Relaxed structures: Ca4MgIn3

In Ca4MgIn3, one Mg atom in 4 was replaced by Ag or Sn. All runs used one cell of 32 atoms, in which the atoms and the lattice relaxed.

Ca4MgIn3 (R-3m), relaxed in r2SCAN+SOC:
{"group": "R-3m", "cell": {"a": 5.452, "c": 26.745}, "sites": [["Ca", "6c", 0, 0, 0.1274], ["Ca", "6c", 0, 0, 0.3777], ["In", "3b", 0, 0, 0.5], ["In", "6c", 0, 0, 0.2542], ["Mg", "3a", 0, 0, 0]]}

Ca4MgIn3 (R-3m), relaxed in HSE12s:
{"group": "R-3m", "cell": {"a": 5.497, "c": 26.956}, "sites": [["Ca", "6c", 0, 0, 0.1269], ["Ca", "6c", 0, 0, 0.3772], ["In", "3b", 0, 0, 0.5], ["In", "6c", 0, 0, 0.2534], ["Mg", "3a", 0, 0, 0]]}

Ag substituting for Mg in Ca4MgIn3 (R-3m), 1 in 4, relaxed in r2SCAN:
{"group": "R-3m", "cell": {"a": 10.871, "c": 26.655}, "sites": [["Ag", "3a", 0, 0, 0], ["Ca", "6c", 0, 0, 0.1237], ["Ca", "6c", 0, 0, 0.3768], ["Ca", "18h", 0.0025, 0.5013, 0.873], ["Ca", "18h", 0.0112, 0.5056, 0.6239], ["In", "3b", 0, 0, 0.5], ["In", "6c", 0, 0, 0.2543], ["In", "9d", 0, 0.5, 0.5], ["In", "18h", 0.0069, 0.5035, 0.2522], ["Mg", "9e", 0, 0.5, 0]]}

Ag substituting for Mg in Ca4MgIn3 (R-3m), 1 in 4, relaxed in PBEsol:
{"group": "R-3m", "cell": {"a": 10.747, "c": 26.341}, "sites": [["Ag", "3a", 0, 0, 0], ["Ca", "6c", 0, 0, 0.1234], ["Ca", "6c", 0, 0, 0.3764], ["Ca", "18h", 0.0026, 0.5013, 0.8732], ["Ca", "18h", 0.0111, 0.5055, 0.6242], ["In", "3b", 0, 0, 0.5], ["In", "6c", 0, 0, 0.2535], ["In", "9d", 0, 0.5, 0.5], ["In", "18h", 0.0065, 0.5032, 0.2517], ["Mg", "9e", 0, 0.5, 0]]}

Ag substituting for Mg in Ca4MgIn3 (R-3m), 1 in 4, relaxed in r2SCAN+SOC:
{"group": "R-3m", "cell": {"a": 10.865, "c": 26.642}, "sites": [["Ag", "3a", 0, 0, 0], ["Ca", "6c", 0, 0, 0.1237], ["Ca", "6c", 0, 0, 0.3768], ["Ca", "18h", 0.0026, 0.5013, 0.873], ["Ca", "18h", 0.0111, 0.5056, 0.6239], ["In", "3b", 0, 0, 0.5], ["In", "6c", 0, 0, 0.2544], ["In", "9d", 0, 0.5, 0.5], ["In", "18h", 0.0069, 0.5034, 0.2523], ["Mg", "9e", 0, 0.5, 0]]}

Ag substituting for Mg in Ca4MgIn3 (R-3m), 1 in 4, relaxed in HSE06:
{"group": "R-3m", "cell": {"a": 10.934, "c": 26.796}, "sites": [["Ag", "3a", 0, 0, 0], ["Ca", "6c", 0, 0, 0.1238], ["Ca", "6c", 0, 0, 0.3765], ["Ca", "18h", 0.0019, 0.5009, 0.8733], ["Ca", "18h", 0.0095, 0.5047, 0.6242], ["In", "3b", 0, 0, 0.5], ["In", "6c", 0, 0, 0.2534], ["In", "9d", 0, 0.5, 0.5], ["In", "18h", 0.0059, 0.5029, 0.2518], ["Mg", "9e", 0, 0.5, 0]]}

Sn substituting for Mg in Ca4MgIn3 (R-3m), 1 in 4, relaxed in r2SCAN:
{"group": "R-3m", "cell": {"a": 10.895, "c": 26.692}, "sites": [["Ca", "6c", 0, 0, 0.1249], ["Ca", "6c", 0, 0, 0.3759], ["Ca", "18h", 0.0036, 0.5018, 0.873], ["Ca", "18h", 0.0064, 0.5032, 0.6232], ["In", "3b", 0, 0, 0.5], ["In", "6c", 0, 0, 0.2543], ["In", "9d", 0, 0.5, 0.5], ["In", "18h", 0.0107, 0.5053, 0.252], ["Mg", "9e", 0, 0.5, 0], ["Sn", "3a", 0, 0, 0]]}

Sn substituting for Mg in Ca4MgIn3 (R-3m), 1 in 4, relaxed in PBEsol:
{"group": "R-3m", "cell": {"a": 10.77, "c": 26.382}, "sites": [["Ca", "6c", 0, 0, 0.125], ["Ca", "6c", 0, 0, 0.3759], ["Ca", "18h", 0.0031, 0.5016, 0.8731], ["Ca", "18h", 0.0056, 0.5028, 0.6234], ["In", "3b", 0, 0, 0.5], ["In", "6c", 0, 0, 0.2535], ["In", "9d", 0, 0.5, 0.5], ["In", "18h", 0.0091, 0.5045, 0.2518], ["Mg", "9e", 0, 0.5, 0], ["Sn", "3a", 0, 0, 0]]}

Sn substituting for Mg in Ca4MgIn3 (R-3m), 1 in 4, relaxed in r2SCAN+SOC:
{"group": "R-3m", "cell": {"a": 10.892, "c": 26.68}, "sites": [["Ca", "6c", 0, 0, 0.1249], ["Ca", "6c", 0, 0, 0.376], ["Ca", "18h", 0.0036, 0.5018, 0.8729], ["Ca", "18h", 0.0064, 0.5032, 0.6232], ["In", "3b", 0, 0, 0.5], ["In", "6c", 0, 0, 0.2544], ["In", "9d", 0, 0.5, 0.5], ["In", "18h", 0.0108, 0.5054, 0.2521], ["Mg", "9e", 0, 0.5, 0], ["Sn", "3a", 0, 0, 0]]}

Sn substituting for Mg in Ca4MgIn3 (R-3m), 1 in 4, relaxed in HSE12s:
{"group": "R-3m", "cell": {"a": 10.976, "c": 26.887}, "sites": [["Ca", "6c", 0, 0, 0.1247], ["Ca", "6c", 0, 0, 0.3756], ["Ca", "18h", 0.0033, 0.5017, 0.8734], ["Ca", "18h", 0.0057, 0.5029, 0.6236], ["In", "3b", 0, 0, 0.5], ["In", "6c", 0, 0, 0.2537], ["In", "9d", 0, 0.5, 0.5], ["In", "18h", 0.0098, 0.5049, 0.2515], ["Mg", "9e", 0, 0.5, 0], ["Sn", "3a", 0, 0, 0]]}

Sn substituting for Mg in Ca4MgIn3 (R-3m), 1 in 4, relaxed in HSE06:
{"group": "R-3m", "cell": {"a": 10.948, "c": 26.819}, "sites": [["Ca", "6c", 0, 0, 0.1248], ["Ca", "6c", 0, 0, 0.3756], ["Ca", "18h", 0.0033, 0.5016, 0.8734], ["Ca", "18h", 0.0056, 0.5028, 0.6236], ["In", "3b", 0, 0, 0.5], ["In", "6c", 0, 0, 0.2537], ["In", "9d", 0, 0.5, 0.5], ["In", "18h", 0.0099, 0.5049, 0.2515], ["Mg", "9e", 0, 0.5, 0], ["Sn", "3a", 0, 0, 0]]}
